Relaxed structures: Si5Ge3Sn2

One point defect at a time was put into Si5Ge3Sn2: Si vacancy (site 1 of 5); Si-on-Ge antisite (site 3 of 3); Sn vacancy (next to 2 Ge and 2 Si). The perfect cell has 30 atoms. Its lattice was held, and the atoms relaxed.

Si5Ge3Sn2 (Imm2), relaxed in r2SCAN:
{"group": "Imm2", "cell": {"a": 4.046, "b": 4.049, "c": 28.782}, "sites": [["Ge", "2a", 0, 0, 0.2044], ["Ge", "2b", 0, 0.5, 0.0466], ["Ge", "2b", 0, 0.5, 0.2538], ["Si", "2a", 0, 0, 0.0004], ["Si", "2a", 0, 0, 0.391], ["Si", "2a", 0, 0, 0.8008], ["Si", "2b", 0, 0.5, 0.6577], ["Si", "2b", 0, 0.5, 0.8461], ["Sn", "2a", 0, 0, 0.6033], ["Sn", "2b", 0, 0.5, 0.4458]]}

A neutral Si vacancy (site 1 of 5) in Si5Ge3Sn2 (Imm2), 30-atom cell, relaxed in r2SCAN:
29
Lattice="4.0459 4.0489 0 8.0918 -4.0489 0 -2.0229 -2.0245 -14.3911" pbc="T T T"
Si 1.889 -2.04 -14.374
Si 6.203 -2.009 -14.374
Ge 6.095 -4.12 -13.236
Ge 1.997 0.071 -13.236
Ge 6.069 0 -13.026
Sn 4.125 -4.031 -11.485
Sn 0 0 -11.519
Sn 3.967 -0.017 -11.485
Si -0.01 -2.031 -9.893
Si 4.046 -2.024 -9.858
Si 8.101 -2.018 -9.893
Ge 2.009 -2.038 -8.53
Ge 6.083 -2.011 -8.53
Ge 2.023 2.024 -8.512
Ge 6.076 -4.032 -7.075
Ge 2.016 -0.017 -7.075
Ge 6.069 0 -7.076
Si 0 0 -5.691
Si 4.047 -0.022 -5.715
Si 8.091 0.022 -5.715
Si 4.046 -2.024 -4.356
Si 8.113 -1.988 -4.396
Si 4.025 1.988 -4.396
Si 6.114 -2.049 -3.089
Si 2.023 2.024 -3.053
Si 6.024 2.049 -3.089
Sn 6.069 0 -1.536
Sn 1.633 -0.003 -1.429
Sn 10.505 0.003 -1.429

A neutral Si vacancy (site 1 of 5) in Si5Ge3Sn2 (Imm2), 30-atom cell, relaxed in PBEsol:
29
Lattice="4.0388 4.043 0 8.0775 -4.043 0 -2.0194 -2.0215 -14.3441" pbc="T T T"
Si 1.946 -2.037 -14.297
Si 6.132 -2.006 -14.297
Ge 6.057 -4.236 -13.357
Ge 2.02 0.193 -13.357
Ge 6.058 0 -12.953
Sn 0 0 -11.579
Sn 4.173 -4.038 -11.469
Sn 3.904 -0.005 -11.469
Si -0.005 -2.006 -9.893
Si 4.039 -2.021 -9.854
Si 8.082 -2.037 -9.893
Ge 2.009 -2.041 -8.514
Ge 6.069 -2.002 -8.514
Ge 2.019 2.021 -8.502
Ge 6.058 -4.023 -7.051
Ge 2.02 -0.02 -7.051
Ge 6.058 0 -7.043
Si 0 0 -5.661
Si 4.04 -0.018 -5.675
Si 8.076 0.018 -5.675
Si 4.039 -2.021 -4.321
Si 8.111 -1.993 -4.344
Si 4.006 1.993 -4.344
Si 6.103 -2.073 -3.058
Si 6.013 2.073 -3.058
Si 2.019 2.021 -2.959
Sn 6.058 0 -1.547
Sn 1.664 -0.031 -1.303
Sn 10.452 0.031 -1.303

A neutral Si-on-Ge antisite (site 3 of 3) in Si5Ge3Sn2 (Imm2), 30-atom cell, relaxed in r2SCAN:
30
Lattice="4.0459 4.0489 0 8.0918 -4.0489 0 -2.0229 -2.0245 -14.3911" pbc="T T T"
Si 2.025 -2.026 -14.379
Si 6.069 -2.024 -14.379
Si 10.113 -2.023 -14.379
Ge 6.066 -4.047 -13.046
Ge 2.023 0 -13.045
Ge 6.071 -0.002 -13.046
Sn 4.046 -4.049 -11.408
Sn -0.004 -0.004 -11.413
Sn 4.05 0.004 -11.413
Si 0 -2.024 -9.836
Si 4.04 -2.019 -9.844
Si 8.097 -2.03 -9.844
Ge 2.023 -1.994 -8.483
Ge 6.069 -2.024 -8.51
Ge 2.023 1.994 -8.483
Ge 6.074 -4.053 -7.088
Si 2.023 0 -7.088
Ge 6.063 0.005 -7.088
Si 0.029 0 -5.756
Si 4.017 0 -5.756
Si 8.092 0 -5.735
Si 4.04 -2.021 -4.438
Si 8.097 -2.027 -4.438
Si 4.046 2.024 -4.444
Si 6.069 -2.024 -3.147
Si 2.027 2.028 -3.141
Si 6.065 2.021 -3.141
Sn 2.023 0 -1.563
Sn 6.07 -0.002 -1.563
Sn 10.113 0.002 -1.563

A neutral Si-on-Ge antisite (site 3 of 3) in Si5Ge3Sn2 (Imm2), 30-atom cell, relaxed in PBEsol:
30
Lattice="4.0388 4.043 0 8.0775 -4.043 0 -2.0194 -2.0215 -14.3441" pbc="T T T"
Si 2.021 -2.023 -14.335
Si 6.058 -2.021 -14.335
Si 10.095 -2.02 -14.335
Ge 6.056 -4.041 -13.006
Ge 2.019 0 -13.006
Ge 6.061 -0.002 -13.006
Sn 4.039 -4.043 -11.366
Sn -0.004 -0.005 -11.372
Sn 4.042 0.005 -11.372
Si 0 -2.021 -9.799
Si 4.032 -2.016 -9.808
Si 8.084 -2.027 -9.808
Ge 6.058 -2.021 -8.478
Ge 2.019 -1.99 -8.45
Ge 2.019 1.99 -8.45
Ge 6.064 -4.048 -7.058
Si 2.019 0 -7.059
Ge 6.052 0.005 -7.058
Si 0.03 0 -5.734
Si 4.008 0 -5.734
Si 8.078 0 -5.711
Si 4.033 -2.018 -4.425
Si 8.084 -2.025 -4.425
Si 4.039 2.021 -4.432
Si 6.058 -2.021 -3.143
Si 2.023 2.025 -3.137
Si 6.054 2.018 -3.137
Sn 2.019 0 -1.565
Sn 6.06 -0.003 -1.565
Sn 10.095 0.003 -1.565

A neutral Sn vacancy (next to 2 Ge and 2 Si) in Si5Ge3Sn2 (Imm2), 30-atom cell, relaxed in r2SCAN:
29
Lattice="4.0459 4.0489 0 8.0918 -4.0489 0 -2.0229 -2.0245 -14.3911" pbc="T T T"
Si 2.023 -2.024 -14.345
Si 6.054 -1.993 -14.318
Si 2.038 1.993 -14.318
Ge 6.069 -4.049 -13.021
Ge 2.44 -0.032 -12.985
Ge 5.652 0.032 -12.985
Sn 3.877 -3.829 -11.418
Sn 0.169 -0.22 -11.418
Si 8.092 -2.024 -9.909
Si 4.02 -1.548 -9.871
Si 4.072 1.548 -9.871
Ge 6.057 -1.986 -8.565
Ge 2.035 1.986 -8.565
Ge 2.023 -2.024 -8.527
Ge 6.069 -4.049 -7.146
Ge 1.969 -0.001 -7.088
Ge 6.123 0.001 -7.088
Si 4.046 0 -5.77
Si 8.068 -4.043 -5.74
Si 8.116 -0.006 -5.74
Si 4.051 -2.025 -4.436
Si 8.092 -2.024 -4.435
Si 4.041 2.025 -4.436
Si 6.076 -2.039 -3.145
Si 10.107 -2.01 -3.145
Si 6.069 2.024 -3.119
Sn 2.019 0.045 -1.554
Sn 6.073 -0.045 -1.554
Sn 10.115 0 -1.523

A neutral Sn vacancy (next to 2 Ge and 2 Si) in Si5Ge3Sn2 (Imm2), 30-atom cell, relaxed in PBEsol:
29
Lattice="4.0388 4.043 0 8.0775 -4.043 0 -2.0194 -2.0215 -14.3441" pbc="T T T"
Si 2.019 -2.021 -14.237
Si 6.045 -1.958 -14.233
Si 2.033 1.958 -14.233
Ge 6.058 -4.043 -12.981
Ge 2.505 -0.041 -12.854
Ge 5.572 0.041 -12.854
Sn 3.873 -3.796 -11.388
Sn 0.166 -0.247 -11.388
Si 8.078 -2.021 -9.902
Si 4.011 -1.451 -9.905
Si 4.066 1.451 -9.905
Ge 2.019 -2.021 -8.557
Ge 6.032 -1.971 -8.576
Ge 2.046 1.971 -8.576
Ge 6.058 -4.043 -7.155
Ge 1.959 -0.01 -7.086
Ge 6.119 0.01 -7.086
Si 4.039 0 -5.767
Si 8.046 -4.036 -5.73
Si 8.109 -0.007 -5.73
Si 4.047 -2.021 -4.422
Si 8.078 -2.021 -4.422
Si 4.03 2.021 -4.422
Si 6.069 -2.034 -3.125
Si 10.086 -2.008 -3.125
Si 6.058 2.021 -3.099
Sn 2.022 0.045 -1.52
Sn 6.055 -0.045 -1.52
Sn 10.097 0 -1.499
